Zr9Cr3ReC (P63/mmc)

The starting structure is that of Zr9Re4B (P63/mmc), with the Re on one of its sites replaced by Cr, and B replaced by C.

Method
VASP relaxed the atoms and the lattice in PBE, with PBE PAW potentials (C, Cr_pv, Zr_sv, Re), a 520 eV cutoff, Gaussian smearing of 0.1 eV and 4×4×3 k-points along the computed cell's own vectors. The spins are collinear and spin–orbit coupling is left out, so no moment has an orbital part. An atom's moment is the part within a sphere round it, so the atoms' moments needn't add up to the cell's.

Computing times, on virtual CPUs of a shared server
Method | k-points | Work | Runs | Total CPU time
PBE (VASP) | 4×4×3 | 1 cell of 28 atoms, relaxed | 4 | 9.8 h
A total includes any relaxation, mostly from another method's geometry, and further runs for band edges, spin states, other properties or references, whose cells and meshes can differ.

The PBE formation energy is against the pure elements, each relaxed by the same method, and has no fitted corrections. In a test on known compounds, such values lay typically 0.05 eV per atom from measured enthalpies, and over 0.18 in one case of ten. It doesn't show whether the crystal is stable against other compounds.

Results
Property | Method and value
Net spin moment of the 28-atom cell | PBE gives 0.00 μB
Formation energy | PBE gives −0.068 eV/atom
Volume | PBE gives 18.34 Å³ per atom

In PBE the state given has no atom with a moment of 0.1 μB or more, and no gap or one of under 0.1 eV. Its spins started with sizes of 3 μB on Cr. The crystal was first relaxed from a start with parallel spins, and two other patterns of signs were then tried at that geometry. Both ended with much the same moments as the first. An order that wasn't tried may lie lower. The relaxation kept the symmetry of the atoms and their starting spins. Any distortions of under 0.02 Å were then averaged out.

Structure
The crystal is hexagonal, P63/mmc (No. 194), with a = 8.440 Å, c = 8.323 Å. These and the sites are of the conventional cell, and the computed one has 28 atoms.

Element | Site | Position | Spin moment in PBE (μB)
C | 2c | 1/3, 2/3, 1/4 | 0.00
Cr | 6h | 0.2085, 0.1042, 1/4 | 0.00
Zr | 12k | 0.2013, 0.4025, 0.0589 | 0.00
Zr | 6h | 0.5405, 0.0811, 1/4 | 0.00
Re | 2a | 0, 0, 0 | 0.00